Relaxed structures: ZrGeO4

In ZrGeO4, every Ge atom was replaced by Si or Hf. Each began in the structure of ZrGeO4, and the atoms and the lattice relaxed within its symmetry.

ZrSiO4 (I41/a), relaxed in PBEsol (VASP):
{"group": "I4_1/a", "origin": 2, "cell": {"a": 4.739, "c": 10.463}, "sites": [["O", "16f", 0.1591, 0.4904, 0.7965], ["Si", "4a", 0, 0.25, 0.125], ["Zr", "4b", 0, 0.25, 0.625]]}

ZrHfO4 (I41/a), relaxed in PBEsol (VASP):
{"group": "I4_1/a", "origin": 2, "cell": {"a": 5.048, "c": 10.307}, "sites": [["Hf", "4b", 0, 0.25, 0.625], ["O", "16f", 0.2481, 0.4984, 0.5238], ["Zr", "4a", 0, 0.25, 0.125]]}

ZrHfO4 (I41/a), held on the lattice of ZrGeO4, relaxed in PBEsol (VASP):
{"group": "I4_1/a", "origin": 2, "cell": {"a": 4.869, "c": 10.535}, "sites": [["Hf", "4a", 0, 0.25, 0.125], ["O", "16f", 0.2483, 0.0016, 0.2272], ["Zr", "4b", 0, 0.25, 0.625]]}

ZrHfO4 (I41/a), held on the lattice of ZrGeO4, relaxed in PBE (Quantum ESPRESSO):
{"group": "I4_1/a", "origin": 2, "cell": {"a": 4.911, "c": 10.697}, "sites": [["Hf", "4b", 0, 0.25, 0.625], ["O", "16f", 0.248, 0.4981, 0.7754], ["Zr", "4a", 0, 0.25, 0.125]]}
